Relaxed structures: Mg4In3

The amount of Si in Mg4In3 was varied, by putting it in place of one In atom in cells of 42, 28 and 14 atoms. In each cell the atoms and the lattice relaxed.

Mg4In3 (P63/m), relaxed in PBEsol:
{"group": "P6_3/m", "cell": {"a": 8.337, "c": 5.293}, "sites": [["In", "6h", 0.0867, 0.4644, 0.75], ["Mg", "2c", "1/3", "2/3", 0.25], ["Mg", "6h", 0.0381, 0.2349, 0.25]]}

Mg4In3 (P63/m), relaxed in HSE06:
{"group": "P6_3/m", "cell": {"a": 8.396, "c": 5.356}, "sites": [["In", "6h", 0.0852, 0.4639, 0.75], ["Mg", "2c", "1/3", "2/3", 0.25], ["Mg", "6h", 0.0373, 0.2339, 0.25]]}

Si substituting for In in Mg4In3 (P63/m), 5.56% Si, relaxed in r2SCAN:
42
Lattice="8.4799 -0.097 5.1489 -4.3437 7.2559 5.1815 -4.2251 -7.2428 5.2587" pbc="T T T"
Mg -1.047 -1.357 1.309
Mg 1.964 -0.069 1.274
Mg 1.085 1.446 3.842
In -2.388 -2.715 3.857
Mg 0.698 -1.707 3.871
In 3.55 -0.56 3.876
Mg -1.851 0.233 3.93
In -1.303 3.383 3.986
In 1.525 -3.2 6.431
Mg 4.383 -2.422 6.426
In 2.368 2.666 6.438
Si -2.466 -4.469 6.485
Mg -1.154 -1.76 6.483
Mg 1.838 -0.261 6.488
In -3.578 0.606 6.537
In 4.891 0.615 6.462
Mg -0.695 1.563 6.488
Mg -0.049 4.709 6.548
Mg -4.986 -5.5 6.575
Mg -4.324 -2.439 6.56
In -3.104 3.857 6.561
Mg -0.26 -4.805 8.2
Mg -1.852 0.205 9.046
In -1.276 3.291 9.033
Mg 2.393 -7.059 9.131
In 2.889 -3.982 9.08
Mg 0.625 -1.78 9.092
In 3.528 -0.758 9.108
In -4.993 -0.581 9.088
Mg 1.123 1.369 9.109
Mg 4.2 2.311 9.098
In 1.87 4.413 9.115
Mg 4.882 5.479 9.087
In -2.399 -2.772 9.159
Mg -7.501 1.473 9.159
Mg -4.604 2.454 9.881
In 1.168 -3.477 11.691
Mg -1.137 -1.536 11.743
Mg 1.767 -0.358 11.698
In -3.433 0.316 11.653
Mg -0.729 1.648 11.666
In 2.378 2.607 11.778

Si substituting for In in Mg4In3 (P63/m), 5.56% Si, relaxed in PBEsol:
42
Lattice="8.4549 -0.1219 5.1076 -4.3397 7.2019 5.1184 -4.2155 -7.2298 5.2566" pbc="T T T"
Mg 1.938 -0.132 1.292
Mg 1.071 1.396 3.819
In -2.387 -2.728 3.891
Mg 0.652 -1.725 3.87
In 3.539 -0.692 3.86
Mg -1.883 0.232 3.893
In -1.315 3.336 3.914
In 1.348 -3.402 6.436
Mg 4.298 -2.47 6.431
Mg 7.364 -1.485 6.417
Mg 1.8 -0.35 6.436
In 4.876 0.589 6.374
Mg -0.7 1.566 6.436
In 2.341 2.621 6.362
Mg -0.059 4.717 6.434
Si -2.28 -4.508 6.537
Mg -4.264 -2.478 6.5
Mg -1.17 -1.703 6.46
In -3.597 0.605 6.511
In -3.114 3.824 6.492
Mg -4.912 -5.498 6.557
Mg -0.194 -4.871 8.653
In 2.958 -3.972 9.03
Mg 0.618 -1.796 9.031
In 3.504 -0.765 9.028
Mg -1.859 0.191 9
Mg 1.12 1.329 9.02
Mg 4.165 2.278 8.994
In -1.278 3.263 8.982
In 1.824 4.395 8.987
Mg 4.829 5.411 8.98
Mg 2.405 -7.03 9.084
In -2.42 -2.781 9.067
In -4.981 -0.692 9.066
Mg -7.432 1.428 9.136
Mg -4.473 2.377 9.359
In 1.15 -3.506 11.584
Mg -1.181 -1.535 11.638
Mg 1.778 -0.415 11.628
In -3.498 0.469 11.59
Mg -0.683 1.587 11.595
In 2.332 2.571 11.645

Si substituting for In in Mg4In3 (P63/m), 5.56% Si, relaxed in HSE06:
42
Lattice="8.5477 -0.1414 5.1559 -4.4082 7.2788 5.1755 -4.2426 -7.2732 5.301" pbc="T T T"
Mg -1.049 -1.358 1.323
Mg 1.982 -0.074 1.276
Mg 1.071 1.412 3.842
In -2.43 -2.729 3.895
Mg 0.685 -1.743 3.892
In 3.578 -0.614 3.873
Mg -1.876 0.23 3.94
In -1.336 3.391 3.987
Mg 4.418 -2.462 6.449
In 2.392 2.648 6.409
Si -2.477 -4.495 6.544
In 1.531 -3.285 6.462
Mg -1.159 -1.788 6.512
Mg 1.836 -0.303 6.496
In 4.917 0.59 6.452
Mg -0.701 1.547 6.501
Mg -0.054 4.712 6.538
Mg -5.012 -5.523 6.619
Mg -4.355 -2.458 6.574
In -3.627 0.617 6.574
In -3.146 3.853 6.573
Mg -0.271 -4.852 8.312
In -1.283 3.295 9.049
In 2.936 -4.023 9.11
Mg 0.622 -1.815 9.117
In 3.555 -0.786 9.127
In -5.034 -0.611 9.129
Mg -1.86 0.192 9.071
Mg 1.134 1.335 9.124
Mg 4.219 2.281 9.111
In 1.868 4.381 9.118
Mg 4.893 5.453 9.089
Mg 2.44 -7.126 9.18
In -2.448 -2.797 9.176
Mg -7.583 1.461 9.202
Mg -4.685 2.442 9.87
In 1.177 -3.535 11.712
Mg 1.773 -0.408 11.736
In -3.464 0.329 11.695
Mg -0.716 1.614 11.696
Mg -1.153 -1.564 11.775
In 2.387 2.577 11.82

Si substituting for In in Mg4In3 (P63/m), 8.33% Si, relaxed in r2SCAN:
28
Lattice="8.3789 0.0369 0 -4.1583 7.1996 0 0 0 10.6244" pbc="T T T"
In 5.137 0.159 1.328
Mg -0.742 1.608 1.328
Si 1.793 2.56 1.328
In 5.74 4.204 1.328
Mg 0.135 4.626 1.328
Mg 3.113 5.342 1.328
Mg -2.111 7.074 1.328
Mg 4.03 2.429 3.007
Mg 1.139 1.507 3.943
Mg 6.572 0.325 4.033
Mg 4.885 5.581 3.995
In -1.317 3.341 4.074
In 1.919 4.501 4.111
In -0.589 6.666 4.09
In 4.844 0.826 6.64
Mg -0.627 1.749 6.64
In 2.378 2.758 6.64
In 5.392 3.938 6.64
Mg 0.028 4.881 6.64
Mg 3.088 5.887 6.64
Mg -2.361 6.997 6.64
Mg 6.572 0.325 9.248
In -1.317 3.341 9.207
In 1.919 4.501 9.169
In -0.589 6.666 9.191
Mg 1.139 1.507 9.338
Mg 4.885 5.581 9.286
Mg 4.03 2.429 10.273

Si substituting for In in Mg4In3 (P63/m), 8.33% Si, relaxed in PBEsol:
28
Lattice="8.4273 0.0239 0 -4.1933 7.1386 0 0 0 10.5131" pbc="T T T"
In 5.151 0.278 1.314
Mg -0.678 1.611 1.314
Si 1.868 2.621 1.314
In 5.749 4.097 1.314
Mg 0.111 4.644 1.314
Mg 3.133 5.366 1.314
Mg -2.147 7.022 1.314
Mg 4.055 2.42 3.135
Mg 1.148 1.469 3.909
Mg 6.609 0.314 3.976
In -1.303 3.32 4.023
In 1.893 4.448 4.029
Mg 4.888 5.51 3.951
In -0.615 6.566 4.018
In 4.869 0.774 6.571
Mg -0.627 1.708 6.571
In 2.394 2.711 6.571
In 5.391 3.843 6.571
Mg 0.018 4.803 6.571
Mg 3.08 5.803 6.571
Mg -2.386 6.897 6.571
In -1.303 3.32 9.118
In 1.893 4.448 9.112
In -0.615 6.566 9.124
Mg 6.609 0.314 9.165
Mg 1.148 1.469 9.233
Mg 4.888 5.51 9.191
Mg 4.055 2.42 10.007

Si substituting for In in Mg4In3 (P63/m), 8.33% Si, relaxed in HSE06:
28
Lattice="8.398 0.0565 0 -4.1511 7.2432 0 0 0 10.6817" pbc="T T T"
In 5.161 0.12 1.335
Mg -0.754 1.597 1.335
Si 1.793 2.499 1.335
In 5.758 4.222 1.335
Mg 0.158 4.604 1.335
Mg 3.106 5.288 1.335
Mg -2.075 7.073 1.335
Mg 4.036 2.444 3.036
Mg 1.151 1.522 3.948
Mg 4.896 5.639 4.014
Mg 6.594 0.372 4.068
In -1.303 3.385 4.097
In 1.92 4.562 4.147
In -0.556 6.716 4.121
In 4.844 0.907 6.676
Mg -0.613 1.79 6.676
In 2.386 2.813 6.676
In 5.418 4.014 6.676
Mg 0.043 4.946 6.676
Mg 3.107 5.973 6.676
Mg -2.35 7.066 6.676
In 1.92 4.562 9.206
In -0.556 6.716 9.231
Mg 6.594 0.372 9.284
In -1.303 3.385 9.255
Mg 4.896 5.639 9.338
Mg 1.151 1.522 9.404
Mg 4.036 2.444 10.316

Si substituting for In in Mg4In3 (P63/m), 16.7% Si, relaxed in r2SCAN:
14
Lattice="0 0 5.1596 8.7775 -0.0091 0 -4.3981 6.9413 0" pbc="T T T"
In 5.256 0.601 1.29
Mg -0.605 1.563 1.29
Si 1.932 2.7 1.29
In 5.718 3.671 1.29
Mg -0.027 4.605 1.29
Mg 3.232 5.342 1.29
Mg -2.338 6.845 1.29
Mg 6.927 0.225 3.87
Mg 1.192 1.432 3.87
Mg 4.293 2.33 3.87
In -1.312 3.251 3.87
In 1.977 4.268 3.87
Mg 5.087 5.352 3.87
In -0.677 6.338 3.87

Si substituting for In in Mg4In3 (P63/m), 16.7% Si, relaxed in PBEsol:
14
Lattice="0 0 5.1446 8.674 0.0159 0 -4.3264 6.9401 0" pbc="T T T"
In 5.144 0.651 1.286
Mg -0.581 1.573 1.286
Si 2.027 2.682 1.286
In 5.653 3.7 1.286
Mg 0.017 4.599 1.286
Mg 3.191 5.389 1.286
Mg -2.298 6.808 1.286
Mg 6.827 0.264 3.858
Mg 1.199 1.434 3.858
Mg 4.224 2.351 3.858
In -1.293 3.248 3.858
In 1.934 4.292 3.858
Mg 5.034 5.373 3.858
In -0.646 6.326 3.858

Si substituting for In in Mg4In3 (P63/m), 16.7% Si, relaxed in HSE06:
14
Lattice="0 0 5.1895 8.826 0.0014 0 -4.414 6.9544 0" pbc="T T T"
In 5.284 0.622 1.297
Mg -0.597 1.566 1.297
Si 1.952 2.704 1.297
In 5.756 3.692 1.297
Mg -0.022 4.609 1.297
Mg 3.247 5.341 1.297
Mg -2.322 6.865 1.297
Mg 6.978 0.236 3.892
Mg 1.207 1.427 3.892
Mg 4.298 2.353 3.892
In -1.325 3.268 3.892
In 1.961 4.28 3.892
Mg 5.116 5.376 3.892
In -0.649 6.351 3.892
